Crystal record: MgNb2Ni3 (P4/mmm)

MgNb2Ni3 was derived from MgNb2Ir3 (P4/mmm) by replacing Ir by Ni.

Method
We optimised the atoms and lattice with plane-wave r2SCAN in our DFT code, keeping the symmetry. For comparison we relaxed it with the hybrid HSE06 (our DFT code), PBEsol (our DFT code) and the machine-learned potential PET-OMat-S.

Computing times, on virtual CPUs of a shared AMD EPYC server
Method | k-points | One run
r2SCAN (our DFT code) | 13×13×4 | 43 s on 1 CPU
PBEsol (our DFT code) | 13×13×4 | 30 s on 1 CPU
r2SCAN+rVV10 (our DFT code) | 13×13×4 | 28 s on 1 CPU
mBEEF (VASP) | 13×13×4 | not given
HSE06 (our DFT code) | 11×11×3 | 30 s on 4 CPUs
HISS (our DFT code) | 11×11×3 | 32 s on 4 CPUs
PET-OMat-S | n/a | under 1 s on 1 CPU
One run is the wall time to compute the 6-atom cell from scratch, at fixed geometry with those k-points, plus any analysis of its bands, orbitals and charges, which differs between methods.

The properties listed below are for a state with no moment on Ni. HSE06 tends to make a metal's bands too wide and its moments too large, so a GGA is often nearer to measurement. The density of states is a broadened average over interpolated bands, and can be 20% or more from the value at the Fermi level itself.

Properties
Property | r2SCAN | HSE06 | PBEsol | PET-OMat-S
Formation energy (eV/atom) | −0.121 | −0.097 | −0.155 | −0.140
Volume per atom (Å³) | 13.89 | 13.79 | 13.71 | 14.22
Bulk modulus (GPa) | n/a | 155 | 157 | 138
Density of states at E_F (states/eV per atom) | 0.68 | 0.46 | 0.70 | n/a
Shear modulus (GPa) | n/a | n/a | 61 | 56
Debye temperature from elasticity (K) | n/a | n/a | 389 | 375
Highest phonon at Γ (cm⁻¹) | 293 | 284 | 290 | 283

It has no band gap in r2SCAN, and the states at the Fermi level are mainly Nb d and Ni d. It has none in HSE06 or HISS either.

Stability
At 0 K, r2SCAN finds no imaginary vibration at the zone centre.

Structure
The crystal is tetragonal (P4/mmm). Its primitive cell in POSCAR format:
MgNb2Ni3
1.0
2.7652 0 0
0 2.7652 0
0 0 10.9012
Mg Nb Ni
1 2 3
Direct
0 0 0
0 0 0.3291
0 0 0.6709
0.5 0.5 0.5
0.5 0.5 0.1625
0.5 0.5 0.8375